Relaxed structures: InAl3Sb4

Biaxial strain was applied to InAl3Sb4 in the (100) plane. Positive strain is tensile. The atoms and the rest of the lattice relaxed, so that the only stress is the imposed one.

InAl3Sb4 (I-42m), -2% biaxial strain in the (100) plane, relaxed in r2SCAN:
{"group": "I222", "cell": {"a": 6.143, "b": 6.388, "c": 12.274}, "sites": [["Al", "2a", 0, 0, 0], ["Al", "4j", 0, 0.5, 0.2498], ["In", "2c", 0, 0, 0.5], ["Sb", "8k", 0.2393, 0.2396, 0.1294]]}

InAl3Sb4 (I-42m), -2% biaxial strain in the (100) plane, relaxed in PBEsol:
{"group": "I222", "cell": {"a": 6.118, "b": 6.369, "c": 12.227}, "sites": [["Al", "2a", 0, 0, 0], ["Al", "4j", 0, 0.5, 0.2498], ["In", "2c", 0, 0, 0.5], ["Sb", "8k", 0.2395, 0.2399, 0.1293]]}

InAl3Sb4 (I-42m), -1% biaxial strain in the (100) plane, relaxed in r2SCAN:
{"group": "I222", "cell": {"a": 6.205, "b": 6.328, "c": 12.399}, "sites": [["Al", "2a", 0, 0, 0], ["Al", "4j", 0, 0.5, 0.2499], ["In", "2c", 0, 0, 0.5], ["Sb", "8k", 0.2394, 0.2395, 0.1293]]}

InAl3Sb4 (I-42m), -1% biaxial strain in the (100) plane, relaxed in PBEsol:
{"group": "I222", "cell": {"a": 6.181, "b": 6.307, "c": 12.351}, "sites": [["Al", "2a", 0, 0, 0], ["Al", "4j", 0, 0.5, 0.2499], ["In", "2c", 0, 0, 0.5], ["Sb", "8k", 0.2396, 0.2398, 0.1292]]}

InAl3Sb4 (I-42m), +1% biaxial strain in the (100) plane, relaxed in r2SCAN:
{"group": "I222", "cell": {"a": 6.207, "b": 6.331, "c": 12.65}, "sites": [["Al", "2a", 0, 0, 0], ["Al", "4j", 0, 0.5, 0.2499], ["In", "2c", 0, 0, 0.5], ["Sb", "8k", 0.2394, 0.2395, 0.8708]]}

InAl3Sb4 (I-42m), +1% biaxial strain in the (100) plane, relaxed in PBEsol:
{"group": "I222", "cell": {"a": 6.179, "b": 6.306, "c": 12.601}, "sites": [["Al", "2a", 0, 0, 0], ["Al", "4j", 0, 0.5, 0.2499], ["In", "2c", 0, 0, 0.5], ["Sb", "8k", 0.2396, 0.2399, 0.8709]]}

InAl3Sb4 (I-42m), +2% biaxial strain in the (100) plane, relaxed in r2SCAN:
{"group": "I222", "cell": {"a": 6.145, "b": 6.393, "c": 12.775}, "sites": [["Al", "2a", 0, 0, 0], ["Al", "4j", 0, 0.5, 0.2498], ["In", "2c", 0, 0, 0.5], ["Sb", "8k", 0.2393, 0.2396, 0.8709]]}

InAl3Sb4 (I-42m), +2% biaxial strain in the (100) plane, relaxed in PBEsol:
{"group": "I222", "cell": {"a": 6.113, "b": 6.368, "c": 12.726}, "sites": [["Al", "2a", 0, 0, 0], ["Al", "4j", 0, 0.5, 0.2498], ["In", "2c", 0, 0, 0.5], ["Sb", "8k", 0.2395, 0.2399, 0.871]]}

InAl3Sb4 (I-42m), +2% biaxial strain in the (100) plane, other dimensions held, relaxed in r2SCAN:
{"group": "I222", "cell": {"a": 6.268, "b": 6.393, "c": 12.775}, "sites": [["Al", "2a", 0, 0, 0], ["Al", "4j", 0, 0.5, 0.2499], ["In", "2c", 0, 0, 0.5], ["Sb", "8k", 0.2395, 0.2396, 0.8709]]}

InAl3Sb4 (I-42m), +2% biaxial strain in the (100) plane, other dimensions held, relaxed in PBEsol:
{"group": "I222", "cell": {"a": 6.243, "b": 6.368, "c": 12.726}, "sites": [["Al", "2a", 0, 0, 0], ["Al", "4j", 0, 0.5, 0.2499], ["In", "2c", 0, 0, 0.5], ["Sb", "8k", 0.2398, 0.24, 0.871]]}
